Relaxed structures: Ga3Sn2

In Ga3Sn2, every Sn atom was replaced by Ge, Cd, In or Sb. Each began in the structure of Ga3Sn2, and the atoms and the lattice relaxed within its symmetry.

Ga3Sn2 (R-3m), unstable to distortion according to a learned potential, relaxed in r2SCAN (GPAW):
{"group": "R-3m", "cell": {"a": 4.059, "c": 23.647}, "sites": [["Ga", "3a", 0, 0, 0], ["Ga", "6c", 0, 0, 0.3879], ["Sn", "6c", 0, 0, 0.2085]]}

Ga3Sn2 (R-3m), unstable to distortion according to a learned potential, relaxed in HSE06 (our DFT code):
{"group": "R-3m", "cell": {"a": 4.108, "c": 23.461}, "sites": [["Ga", "3a", 0, 0, 0], ["Ga", "6c", 0, 0, 0.3872], ["Sn", "6c", 0, 0, 0.2085]]}

Ga3Ge2 (R-3m), relaxed in PBEsol (our DFT code):
{"group": "R-3m", "cell": {"a": 3.698, "c": 23.997}, "sites": [["Ga", "3a", 0, 0, 0], ["Ga", "6c", 0, 0, 0.4021], ["Ge", "6c", 0, 0, 0.1973]]}

Ga3Ge2 (R-3m), relaxed in r2SCAN (GPAW):
{"group": "R-3m", "cell": {"a": 3.711, "c": 24.268}, "sites": [["Ga", "3a", 0, 0, 0], ["Ga", "6c", 0, 0, 0.4024], ["Ge", "6c", 0, 0, 0.1963]]}

Ga3Ge2 (R-3m), relaxed in HSE06 (our DFT code) (doubtful: it relaxed to a cell whose proportions differ from the given one's by over 8%):
{"group": "R-3m", "cell": {"a": 3.631, "c": 25.767}, "sites": [["Ga", "3a", 0, 0, 0], ["Ga", "6c", 0, 0, 0.4035], ["Ge", "6c", 0, 0, 0.195]]}

Ga3Cd2 (R-3m), unstable to distortion according to a learned potential, relaxed in r2SCAN (GPAW):
{"group": "R-3m", "cell": {"a": 4.606, "c": 16.65}, "sites": [["Cd", "6c", 0, 0, 0.2044], ["Ga", "3a", 0, 0, 0], ["Ga", "6c", 0, 0, 0.3899]]}

Ga3Cd2 (R-3m), unstable to distortion according to a learned potential, relaxed in HSE06 (our DFT code):
{"group": "R-3m", "cell": {"a": 4.731, "c": 16.243}, "sites": [["Cd", "6c", 0, 0, 0.2037], ["Ga", "3a", 0, 0, 0], ["Ga", "6c", 0, 0, 0.3912]]}

Ga3In2 (R-3m), unstable to distortion according to a learned potential, relaxed in HSE06 (our DFT code):
{"group": "R-3m", "cell": {"a": 4.531, "c": 19.314}, "sites": [["Ga", "3a", 0, 0, 0], ["Ga", "6c", 0, 0, 0.385], ["In", "6c", 0, 0, 0.2107]]}

Ga3Sb2 (R-3m), relaxed in PBEsol (our DFT code):
{"group": "R-3m", "cell": {"a": 4.084, "c": 23.227}, "sites": [["Ga", "3a", 0, 0, 0], ["Ga", "6c", 0, 0, 0.3875], ["Sb", "6c", 0, 0, 0.2077]]}

Ga3Sb2 (R-3m), relaxed in r2SCAN (GPAW):
{"group": "R-3m", "cell": {"a": 4.104, "c": 23.495}, "sites": [["Ga", "3a", 0, 0, 0], ["Ga", "6c", 0, 0, 0.3886], ["Sb", "6c", 0, 0, 0.2076]]}

Ga3Sb2 (R-3m), relaxed in HSE06 (our DFT code):
{"group": "R-3m", "cell": {"a": 4.133, "c": 23.265}, "sites": [["Ga", "3a", 0, 0, 0], ["Ga", "6c", 0, 0, 0.3872], ["Sb", "6c", 0, 0, 0.2069]]}

Ga3Ge2 (R-3m), held on the lattice of Ga3Sn2, relaxed in PBEsol (our DFT code):
{"group": "R-3m", "cell": {"a": 4.036, "c": 23.481}, "sites": [["Ga", "3a", 0, 0, 0], ["Ga", "6c", 0, 0, 0.4027], ["Ge", "6c", 0, 0, 0.1952]]}

Ga3Ge2 (R-3m), held on the lattice of Ga3Sn2, relaxed in r2SCAN (GPAW):
{"group": "R-3m", "cell": {"a": 4.059, "c": 23.65}, "sites": [["Ga", "3a", 0, 0, 0], ["Ga", "6c", 0, 0, 0.4026], ["Ge", "6c", 0, 0, 0.194]]}

Ga3Ge2 (R-3m), held on the lattice of Ga3Sn2, relaxed in HSE06 (our DFT code):
{"group": "R-3m", "cell": {"a": 4.108, "c": 23.462}, "sites": [["Ga", "3a", 0, 0, 0], ["Ga", "6c", 0, 0, 0.4046], ["Ge", "6c", 0, 0, 0.1931]]}
